Relaxed structures: SrWO4

One point defect at a time was put into SrWO4: O vacancy; W vacancy; O interstitial. The perfect cell has 24 atoms. Its lattice was held, and the atoms relaxed.

A neutral O vacancy in SrWO4 (C2/c), 24-atom cell, relaxed in r2SCAN (VASP):
23
Lattice="-5.9704 -2.7227 -2.7227 -5.9704 2.7227 2.7227 0 5.4454 -5.4454" pbc="T T T"
O -3.978 3.48 -6.725
O -6.953 1.29 -4.677
O -1.983 4.026 -4.653
O -3.96 1.937 -4.193
O -4.999 4.603 -4.191
O -10.961 3.465 -4.044
O -7.952 4.172 -3.521
W -8.914 0.039 -2.678
Sr -3.01 0.023 -2.702
Sr -5.966 2.728 -2.738
Sr -2.997 5.422 -2.708
W -8.931 5.458 -2.73
O -7.976 1.388 -1.967
O -10.933 1.93 -1.481
O -5.116 0.662 -1.399
O -3.966 3.427 -1.277
O -6.982 4.169 -0.762
O -1.94 1.455 -0.675
Sr -11.9 -0.007 -0.026
W -5.971 5.446 -0.013
W -5.967 0.069 0.054
O -7.057 1.285 0.791
O -3.873 1.994 1.372

A neutral O vacancy in SrWO4 (C2/c), 24-atom cell, relaxed in PBEsol (VASP) (doubtful: it relaxed to a cell whose proportions differ from the given one's by over 8%):
23
Lattice="-5.9223 -2.7084 -2.7083 -5.9223 2.7084 2.7083 0 5.4165 -5.4163" pbc="T T T"
O -3.947 3.471 -6.696
O -6.907 1.288 -4.634
O -1.955 4.013 -4.613
O -3.933 1.919 -4.175
O -4.963 4.567 -4.177
O -10.863 3.457 -4.025
O -7.866 4.151 -3.523
W -8.828 0.037 -2.658
Sr -2.991 0.03 -2.686
Sr -5.916 2.714 -2.72
W -8.848 5.432 -2.718
Sr -2.967 5.398 -2.694
O -7.899 1.391 -1.934
O -10.836 1.91 -1.471
O -5.089 0.654 -1.389
O -3.933 3.412 -1.271
O -6.938 4.147 -0.774
O -1.91 1.441 -0.693
Sr -11.803 -0.002 -0.021
W -5.926 5.419 -0.012
W -5.95 0.056 0.054
O -7.023 1.279 0.804
O -3.852 1.965 1.359

A neutral W vacancy in SrWO4 (C2/c), 24-atom cell, spin-polarized, relaxed in r2SCAN (VASP):
23
Lattice="-5.9704 -2.7227 -2.7227 -5.9704 2.7227 2.7227 0 5.4454 -5.4454" pbc="T T T"
O -3.944 3.439 -6.754
O -6.867 4.033 -6.141
W -5.963 5.413 -5.466
W -5.963 0.032 -5.425
Sr -8.877 2.723 -5.445
O -6.867 1.412 -4.75
O -1.945 4.031 -4.731
O -3.944 2.007 -4.137
O -4.917 4.77 -4.143
O -10.887 3.398 -4.025
O -7.916 4.137 -3.437
Sr -3.051 0 -2.723
Sr -5.938 2.692 -2.672
W -8.916 5.445 -2.723
O -8.316 0.921 -2.179
O -5.086 0.675 -1.402
O -11.056 2.047 -1.321
O -3.788 3.287 -0.941
O -6.995 4.165 -0.669
O -2.346 1.802 -0.544
Sr -11.908 0.031 -0.05
O -6.995 1.281 0.669
O -3.788 2.158 0.941

A neutral W vacancy in SrWO4 (C2/c), 24-atom cell, spin-polarized, relaxed in PBEsol (VASP) (doubtful: it relaxed to a cell whose proportions differ from the given one's by over 8%):
23
Lattice="-5.9223 -2.7084 -2.7083 -5.9223 2.7084 2.7083 0 5.4165 -5.4163" pbc="T T T"
O -3.925 3.435 -6.72
O -6.825 4.009 -6.118
W -5.919 0.031 -5.402
Sr -8.81 2.708 -5.416
W -5.919 5.385 -5.431
O -6.825 1.407 -4.715
O -1.922 4.01 -4.689
O -3.925 1.981 -4.112
O -4.868 4.729 -4.116
O -10.791 3.396 -4.009
O -7.844 4.115 -3.436
Sr -3.025 0 -2.708
Sr -5.9 2.67 -2.662
W -8.847 5.417 -2.708
O -8.23 0.914 -2.164
O -5.038 0.683 -1.392
O -10.96 2.025 -1.316
O -3.751 3.257 -0.922
O -6.946 4.136 -0.686
O -2.308 1.795 -0.544
Sr -11.822 0.039 -0.046
O -6.946 1.281 0.686
O -3.751 2.16 0.922

A neutral O interstitial in SrWO4 (C2/c), 24-atom cell, relaxed in r2SCAN (VASP):
25
Lattice="-5.9704 -2.7227 -2.7227 -5.9704 2.7227 2.7227 0 5.4454 -5.4454" pbc="T T T"
O -3.974 3.414 -6.722
O -6.979 4.178 -6.222
W -5.951 5.423 -5.422
O -6.848 1.245 -4.744
O -2.02 4.097 -4.738
O -4.912 4.612 -4.209
O -3.77 2.008 -3.975
O -10.197 3.47 -3.422
O -7.741 4.286 -3.427
Sr -2.929 5.409 -2.76
Sr -6.003 -2.647 -2.743
W -8.963 0.014 -2.67
W -11.838 2.642 -2.686
Sr -5.898 2.707 -2.695
W -8.912 5.439 -2.694
Sr -2.948 -0.038 -2.649
O -7.948 1.311 -1.957
O -5.287 6.038 -1.757
O -4.955 0.748 -1.255
O -10.951 1.949 -1.291
O -4.026 3.535 -1.184
O -2.015 1.486 -0.772
O -6.855 4.042 -0.636
O -6.892 1.301 0.785
O -3.95 1.952 1.348

A neutral O interstitial in SrWO4 (C2/c), 24-atom cell, relaxed in PBEsol (VASP) (doubtful: it relaxed to a cell whose proportions differ from the given one's by over 8%):
25
Lattice="-5.9223 -2.7084 -2.7083 -5.9223 2.7084 2.7083 0 5.4165 -5.4163" pbc="T T T"
O -3.957 3.408 -6.689
O -6.939 4.156 -6.203
W -5.909 5.391 -5.385
O -6.791 1.236 -4.714
O -1.997 4.078 -4.707
O -4.868 4.57 -4.177
O -3.741 1.985 -3.945
O -10.09 3.464 -3.405
O -7.66 4.268 -3.43
Sr -2.905 5.37 -2.75
Sr -5.961 -2.625 -2.729
W -11.734 2.62 -2.68
Sr -5.852 2.684 -2.681
W -8.842 5.406 -2.683
W -8.9 0.014 -2.649
Sr -2.925 -0.039 -2.632
O -7.879 1.307 -1.935
O -5.229 6.027 -1.748
O -10.844 1.922 -1.285
O -4.907 0.751 -1.241
O -4.02 3.534 -1.167
O -1.997 1.484 -0.785
O -6.811 4.016 -0.654
O -6.844 1.304 0.792
O -3.928 1.923 1.352
